Relaxed structures: AuGa2

The outermost plane of Ga on both faces of a (111) film of AuGa2 was replaced by Al, Ge or In. The film has 6 atoms in its cell. They relaxed, at the in-plane lattice that an earlier step gave it.

A (111) film of AuGa2, about 7 Å thick, relaxed in PBE (VASP):
6
Lattice="4.3906 0 0 -2.1953 3.8023 0 0 0 18.373" pbc="T T F"
Ga 0 0 6.57
Au 2.195 1.267 7.376
Ga 0 2.535 8.283
Ga 2.195 1.267 10.09
Au 0 2.535 10.997
Ga 0 0 11.803

A (111) film of AuGa2, about 7 Å thick, with Al for the outermost Ga, relaxed in PBE (VASP):
6
Lattice="4.3906 0 0 -2.1953 3.8023 0 0 0 18.2431" pbc="T T F"
Al 0 0 6.736
Au 2.195 1.267 7.295
Ga 0 2.535 8.17
Ga 2.195 1.267 10.073
Au 0 2.535 10.948
Al 0 0 11.507

A (111) film of AuGa2, about 7 Å thick, with Ge for the outermost Ga, relaxed in PBE (VASP):
6
Lattice="4.3906 0 0 -2.1953 3.8023 0 0 0 18.2431" pbc="T T F"
Ge 0 0 6.49
Au 2.195 1.267 7.383
Ga 0 2.535 8.118
Ga 2.195 1.267 10.125
Au 0 2.535 10.86
Ge 0 0 11.753

A (111) film of AuGa2, about 7 Å thick, with In for the outermost Ga, relaxed in PBE (VASP):
6
Lattice="4.3906 0 0 -2.1953 3.8023 0 0 0 18.2431" pbc="T T F"
In 0 0 6.092
Au 2.195 1.267 7.36
Ga 0 2.535 8.222
Ga 2.195 1.267 10.022
Au 0 2.535 10.884
In 0 0 12.151
